HfTa2Ge2Si4 (C222)

The starting structure is that of TaSi2 (P6_222), with 1/3 of the Ta replaced by Hf and 1/3 of the Si replaced by Ge in one ordered arrangement.

We optimised the atoms and lattice with plane-wave PBEsol in GPAW, keeping the symmetry. For comparison we relaxed it with the machine-learned potential PET-OMat-S.

Computing times, on virtual CPUs of a shared server
Method | k-points | One run
PBEsol (GPAW) | 7×7×5 | 2.6 min on 2 CPUs
PET-OMat-S | n/a | under 1 s on 1 CPU
One run is the wall time to compute the 9-atom cell from scratch, at fixed geometry with those k-points, plus any analysis of its bands, orbitals and charges, which differs between methods.

The density of states is a broadened average over interpolated bands, and can be 20% or more from the value at the Fermi level itself.

Orthorhombic, C222 (No. 21), with a = 4.871 Å, b = 8.412 Å, c = 6.714 Å
Si 8l (0.245, 0.079, 0.661)
Ge 4g (0, 0.160, 0)
Hf 2b (0, 1/2, 0)
Ta 4k (1/4, 1/4, 0.337)

Formation energy (eV/atom): PBEsol gives −0.523, PET-OMat-S gives −0.393
Volume per atom (Å³): PBEsol gives 15.29, PET-OMat-S gives 15.73
Bulk modulus (GPa): PBEsol gives 172, PET-OMat-S gives 160
Density of states at E_F (states/eV per atom): PBEsol gives 0.21
Shear modulus (GPa): PBEsol gives 133, PET-OMat-S gives 107
Highest phonon at Γ (cm⁻¹): PBEsol gives 396, PET-OMat-S gives 381

It has no band gap in PBEsol, and the states at the Fermi level are mainly Ta d and Hf d.

At 0 K, PBEsol finds no imaginary vibration at the zone centre.